Relaxed structures from a DFT study of Sb on C's site in SiC (F-43m)

They can include metastable forms and reference structures, such as a clean host or a free molecule. Learned potentials proposed many of the starting structures, and made any amorphous part.

A periodic cell (C35SbSi36, net moment 1 μB), relaxed in DD-RSH-CAM:
72
Lattice="0 -4.3567 8.7134 8.7134 0 4.3567 -4.3567 8.7134 0" pbc="T T T"
Sb 1.092 1.08 1.09
C -1.158 3.345 1.085
Si -2.225 4.405 2.191
Si 0.04 6.485 2.183
Si 2.434 -0.255 2.435
Si -0.242 2.435 2.423
C 1.083 -1.155 3.342
C -1.147 1.097 3.341
C 3.342 1.096 3.335
C 1.098 3.341 3.328
C -1.091 5.443 3.283
C 3.264 5.437 3.262
C 1.092 7.61 3.264
Si 2.151 6.491 4.347
Si -0.002 0.007 4.371
Si 4.41 -0.002 4.394
Si 2.189 2.2 4.359
Si 6.525 2.192 4.354
Si -0.007 4.385 4.403
Si 4.35 4.358 4.351
Si -2.175 6.5 4.408
C 3.281 -1.086 5.45
C 1.091 1.12 5.422
C 3.276 3.275 5.45
C 5.417 5.471 5.447
C 5.476 1.1 5.471
C -1.094 3.271 5.457
C -3.276 5.421 5.473
C 1.094 5.44 5.454
C 3.198 7.562 5.452
Si -0.008 -2.175 6.524
Si 2.188 0.049 6.49
Si 6.541 0.008 6.55
Si -0.004 2.188 6.536
Si 4.366 2.197 6.54
Si -2.185 4.345 6.541
Si 2.185 4.351 6.544
Si 0.047 6.545 6.509
Si 4.34 6.534 6.546
C 1.085 -1.02 7.548
C 5.457 -1.083 7.62
C -1.09 1.091 7.617
C 3.278 1.1 7.611
C -3.275 3.193 7.564
C 1.09 3.261 7.619
C 5.439 3.28 7.635
C -1.032 5.442 7.553
C 3.261 5.444 7.633
Si 2.422 -1.929 8.462
Si 6.533 -2.171 8.706
Si -0.001 0.012 8.703
Si 4.401 0.038 8.695
Si -2.184 2.166 8.709
Si 2.181 2.175 8.697
Si 0 4.348 8.695
Si 4.342 4.354 8.719
Si 6.501 2.196 8.756
C 5.418 -3.266 9.773
C 7.619 -1.088 9.801
C 3.341 -1.025 9.797
C 1.115 1.062 9.793
C 5.449 1.088 9.803
C -1.024 3.191 9.796
C 3.254 3.257 9.793
Si 2.13 4.348 10.844
Si 4.372 -2.171 10.889
Si 2.192 -0.002 10.887
Si 6.539 -0.002 10.896
Si 4.34 2.137 10.858
C 7.548 -3.264 11.909
C 5.446 -1.083 11.981
Si 4.102 4.111 12.822
